Relaxed structures: Ge3SiC

In Ge3SiC, every Ge atom was replaced by Sn or Pb. Each began in the structure of Ge3SiC, and the atoms and the lattice relaxed within its symmetry.

Ge3SiC (Cm), relaxed in r2SCAN (VASP):
{"group": "Cm", "cell": {"a": 12.032, "b": 3.672, "c": 9.008, "beta": 119.02}, "sites": [["C", "2a", 0.0901, 0.5, 0.1453], ["C", "2a", 0.3055, 0.5, 0.9637], ["Ge", "2a", 0.1978, 0, 0.5434], ["Ge", "2a", 0.2251, 0, 0.8345], ["Ge", "2a", 0.2687, 0.5, 0.1642], ["Ge", "2a", 0.3933, 0, 0.3277], ["Ge", "2a", 0.4143, 0, 0.6055], ["Ge", "2a", 0.4931, 0.5, 0.0269], ["Si", "2a", 0.012, 0, 0.7761], ["Si", "2a", 0.1002, 0.5, 0.3627]]}

Ge3SiC (Cm), relaxed in PBEsol (VASP):
{"group": "Cm", "cell": {"a": 11.991, "b": 3.658, "c": 9.004, "beta": 118.96}, "sites": [["C", "2a", 0.1943, 0, 0.0361], ["C", "2a", 0.4105, 0, 0.8563], ["Ge", "2a", 0.0069, 0, 0.9717], ["Ge", "2a", 0.0854, 0.5, 0.3948], ["Ge", "2a", 0.1068, 0.5, 0.6731], ["Ge", "2a", 0.2332, 0, 0.8385], ["Ge", "2a", 0.2732, 0.5, 0.1632], ["Ge", "2a", 0.3027, 0.5, 0.4556], ["Si", "2a", 0.3996, 0, 0.6385], ["Si", "2a", 0.4874, 0.5, 0.2222]]}

Sn3SiC (Cm), relaxed in PBEsol (VASP):
{"group": "Cm", "cell": {"a": 13.204, "b": 3.993, "c": 9.951, "beta": 118.48}, "sites": [["C", "2a", 0.1974, 0, 0.0403], ["C", "2a", 0.4161, 0, 0.8559], ["Si", "2a", 0.3991, 0, 0.6569], ["Si", "2a", 0.4807, 0.5, 0.2052], ["Sn", "2a", 0.009, 0, 0.9654], ["Sn", "2a", 0.0753, 0.5, 0.3752], ["Sn", "2a", 0.0955, 0.5, 0.665], ["Sn", "2a", 0.2436, 0, 0.8499], ["Sn", "2a", 0.2727, 0.5, 0.1631], ["Sn", "2a", 0.3107, 0.5, 0.4732]]}

Pb3SiC (Cm), unstable to distortion according to a learned potential, relaxed in PBEsol (VASP):
{"group": "Cm", "cell": {"a": 12.932, "b": 3.541, "c": 11.17, "beta": 95.83}, "sites": [["C", "2a", 0.0685, 0.5, 0.1416], ["C", "2a", 0.3277, 0.5, 0.9751], ["Pb", "2a", 0.0052, 0, 0.0249], ["Pb", "2a", 0.1286, 0, 0.4803], ["Pb", "2a", 0.2516, 0.5, 0.1483], ["Pb", "2a", 0.2944, 0, 0.8467], ["Pb", "2a", 0.3415, 0, 0.368], ["Pb", "2a", 0.4598, 0, 0.6586], ["Si", "2a", 0.0386, 0.5, 0.2969], ["Si", "2a", 0.084, 0, 0.8095]]}
